Relaxed structures: Hf4ZrS5Se5

In Hf4ZrS5Se5, every Hf atom was replaced by Ti, V, Sn or Pt. Each began in the structure of Hf4ZrS5Se5, and the atoms and the lattice relaxed within its symmetry.

Ti4ZrS5Se5 (P3m1), relaxed in rVV10:
{"group": "P3m1", "cell": {"a": 3.563, "c": 29.661}, "sites": [["S", "1b", "1/3", "2/3", 0.0506], ["S", "1b", "1/3", "2/3", 0.446], ["S", "1c", "2/3", "1/3", 0.3533], ["S", "1c", "2/3", "1/3", 0.543], ["S", "1c", "2/3", "1/3", 0.7512], ["Se", "1b", "1/3", "2/3", 0.2548], ["Se", "1b", "1/3", "2/3", 0.6521], ["Se", "1b", "1/3", "2/3", 0.8499], ["Se", "1c", "2/3", "1/3", 0.1498], ["Se", "1c", "2/3", "1/3", 0.9519], ["Ti", "1a", 0, 0, 0.0062], ["Ti", "1a", 0, 0, 0.2024], ["Ti", "1a", 0, 0, 0.3997], ["Ti", "1a", 0, 0, 0.7956], ["Zr", "1a", 0, 0, 0.5934]]}

V4ZrS5Se5 (P3m1), spin-polarized, relaxed in rVV10:
{"group": "P3m1", "cell": {"a": 3.458, "c": 29.606}, "sites": [["S", "1b", "1/3", "2/3", 0.0522], ["S", "1b", "1/3", "2/3", 0.4445], ["S", "1c", "2/3", "1/3", 0.352], ["S", "1c", "2/3", "1/3", 0.5403], ["S", "1c", "2/3", "1/3", 0.7516], ["Se", "1b", "1/3", "2/3", 0.2551], ["Se", "1b", "1/3", "2/3", 0.6532], ["Se", "1b", "1/3", "2/3", 0.85], ["Se", "1c", "2/3", "1/3", 0.1503], ["Se", "1c", "2/3", "1/3", 0.9537], ["V", "1a", 0, 0, 0.0079], ["V", "1a", 0, 0, 0.2028], ["V", "1a", 0, 0, 0.3983], ["V", "1a", 0, 0, 0.7957], ["Zr", "1a", 0, 0, 0.5924]]}

Sn4ZrS5Se5 (P3m1), relaxed in r2SCAN+D3(BJ):
{"group": "P3m1", "cell": {"a": 3.739, "c": 30.349}, "sites": [["S", "1b", "1/3", "2/3", 0.0499], ["S", "1b", "1/3", "2/3", 0.4512], ["S", "1c", "2/3", "1/3", 0.3567], ["S", "1c", "2/3", "1/3", 0.549], ["S", "1c", "2/3", "1/3", 0.7458], ["Se", "1b", "1/3", "2/3", 0.256], ["Se", "1b", "1/3", "2/3", 0.6477], ["Se", "1b", "1/3", "2/3", 0.8459], ["Se", "1c", "2/3", "1/3", 0.1505], ["Se", "1c", "2/3", "1/3", 0.9498], ["Sn", "1a", 0, 0, 0.0024], ["Sn", "1a", 0, 0, 0.2032], ["Sn", "1a", 0, 0, 0.404], ["Sn", "1a", 0, 0, 0.7933], ["Zr", "1a", 0, 0, 0.5946]]}

Sn4ZrS5Se5 (P3m1), relaxed in rVV10:
{"group": "P3m1", "cell": {"a": 3.819, "c": 29.861}, "sites": [["S", "1b", "1/3", "2/3", 0.0524], ["S", "1b", "1/3", "2/3", 0.4521], ["S", "1c", "2/3", "1/3", 0.3539], ["S", "1c", "2/3", "1/3", 0.5483], ["S", "1c", "2/3", "1/3", 0.7443], ["Se", "1b", "1/3", "2/3", 0.2583], ["Se", "1b", "1/3", "2/3", 0.6488], ["Se", "1b", "1/3", "2/3", 0.8485], ["Se", "1c", "2/3", "1/3", 0.1483], ["Se", "1c", "2/3", "1/3", 0.9481], ["Sn", "1a", 0, 0, 0.0029], ["Sn", "1a", 0, 0, 0.2033], ["Sn", "1a", 0, 0, 0.4031], ["Sn", "1a", 0, 0, 0.7936], ["Zr", "1a", 0, 0, 0.5941]]}

Pt4ZrS5Se5 (P3m1), relaxed in rVV10:
{"group": "P3m1", "cell": {"a": 3.723, "c": 26.653}, "sites": [["Pt", "1a", 0, 0, 0.0084], ["Pt", "1a", 0, 0, 0.1998], ["Pt", "1a", 0, 0, 0.3912], ["Pt", "1a", 0, 0, 0.8046], ["S", "1b", "1/3", "2/3", 0.0542], ["S", "1b", "1/3", "2/3", 0.4362], ["S", "1c", "2/3", "1/3", 0.3466], ["S", "1c", "2/3", "1/3", 0.5394], ["S", "1c", "2/3", "1/3", 0.7588], ["Se", "1b", "1/3", "2/3", 0.2511], ["Se", "1b", "1/3", "2/3", 0.6555], ["Se", "1b", "1/3", "2/3", 0.855], ["Se", "1c", "2/3", "1/3", 0.1485], ["Se", "1c", "2/3", "1/3", 0.9577], ["Zr", "1a", 0, 0, 0.5929]]}

Ti4ZrS5Se5 (P3m1), held on the lattice of Hf4ZrS5Se5, relaxed in r2SCAN+D3(BJ):
{"group": "P3m1", "cell": {"a": 3.698, "c": 30.19}, "sites": [["S", "1b", "1/3", "2/3", 0.0464], ["S", "1b", "1/3", "2/3", 0.4413], ["S", "1c", "2/3", "1/3", 0.3561], ["S", "1c", "2/3", "1/3", 0.5479], ["S", "1c", "2/3", "1/3", 0.7563], ["Se", "1b", "1/3", "2/3", 0.25], ["Se", "1b", "1/3", "2/3", 0.6487], ["Se", "1b", "1/3", "2/3", 0.8471], ["Se", "1c", "2/3", "1/3", 0.1531], ["Se", "1c", "2/3", "1/3", 0.9555], ["Ti", "1a", 0, 0, 0.0057], ["Ti", "1a", 0, 0, 0.2016], ["Ti", "1a", 0, 0, 0.3988], ["Ti", "1a", 0, 0, 0.7969], ["Zr", "1a", 0, 0, 0.5945]]}

Ti4ZrS5Se5 (P3m1), held on the lattice of Hf4ZrS5Se5, relaxed in rVV10:
{"group": "P3m1", "cell": {"a": 3.737, "c": 30.129}, "sites": [["S", "1b", "1/3", "2/3", 0.0466], ["S", "1b", "1/3", "2/3", 0.4422], ["S", "1c", "2/3", "1/3", 0.3556], ["S", "1c", "2/3", "1/3", 0.5472], ["S", "1c", "2/3", "1/3", 0.7558], ["Se", "1b", "1/3", "2/3", 0.2513], ["Se", "1b", "1/3", "2/3", 0.6497], ["Se", "1b", "1/3", "2/3", 0.8484], ["Se", "1c", "2/3", "1/3", 0.1521], ["Se", "1c", "2/3", "1/3", 0.954], ["Ti", "1a", 0, 0, 0.0057], ["Ti", "1a", 0, 0, 0.2018], ["Ti", "1a", 0, 0, 0.3991], ["Ti", "1a", 0, 0, 0.7966], ["Zr", "1a", 0, 0, 0.5941]]}
